Crystal record: SrBiBS4 (C2/m)

The starting structure is a calculated one, made by putting other elements into a structure from the Materials Project or the Crystallography Open Database and relaxing it with the learned potential PET-OMat.

Method
r2SCAN: meta-GGA DFT (our DFT code), gave the structure
HSE06: hybrid DFT (our DFT code), at the r2SCAN geometry
PBEsol: plane-wave DFT (our DFT code), relaxed for itself

Computing times, on virtual CPUs of a shared AMD EPYC server
Method | k-points | One run
r2SCAN (our DFT code) | 5×5×4 | 1.9 min on 1 CPU
r2SCAN (VASP) | 5×5×4 | not given
PBEsol (our DFT code) | 5×5×4 | 54 s on 1 CPU
TASK (VASP) | 5×5×4 | not given
r2SCAN+D3(BJ)-ATM+SOC (our DFT code) | 5×5×4 | 81 s on 6 CPUs
HSE06 (our DFT code) | 3×3×2 | 69 s on 1 CPU
HSE12 (our DFT code) | 3×3×2 | 73 s on 1 CPU
One run is the wall time to compute the 14-atom cell from scratch, at fixed geometry with those k-points, plus any analysis of its bands, orbitals and charges, which differs between methods. Semilocal runs correct the energies, forces and stresses of HSE06 (our DFT code) and HSE12 (our DFT code) for a coarse k-mesh, and a single run's time leaves them out.

Spin-orbit coupling is left out of the properties listed below, though the crystal holds Bi. The formation energy's elemental references include the S8 molecule. The HSE06 k-mesh is coarse, which can put its gap about 0.05 eV off.

Structure
data_SrBiBS4
_symmetry_space_group_name_H-M 'C2/m'
_symmetry_Int_Tables_number 12
_cell_length_a 14.461
_cell_length_b 6.2
_cell_length_c 7.598
_cell_angle_alpha 90
_cell_angle_beta 102.15
_cell_angle_gamma 90
loop_
_atom_site_label
_atom_site_fract_x
_atom_site_fract_y
_atom_site_fract_z
B1 0.1059 0 0.6573
S1 0.034 0 0.8235
S2 0.6634 0 0.0521
S3 0.1418 0.2501 0.5715
Sr1 0.1827 0 0.1812
Bi1 0.4565 0 0.2419

Bi has 3 S at 2.52 to 2.70 Å; B has 3 S at 1.80 Å.

Stability
At 0 K, PBEsol finds a vibration that is very soft or unstable.

Properties
Band gap (eV): r2SCAN gives 2.12, HSE06 gives 2.54, PBEsol gives 1.40
Formation energy (eV/atom): r2SCAN gives −1.071, PBEsol gives −0.933
Volume per atom (Å³): r2SCAN gives 23.78, PBEsol gives 22.24
Harmonic-mean hole mass (m_e): r2SCAN gives 0.65, HSE06 gives 0.60, PBEsol gives 0.58
Highest TO phonon at Γ (cm⁻¹): PBEsol gives 893

In r2SCAN the gap is indirect; the valence edge is mainly S p; the conduction edge is mainly Bi p and S p.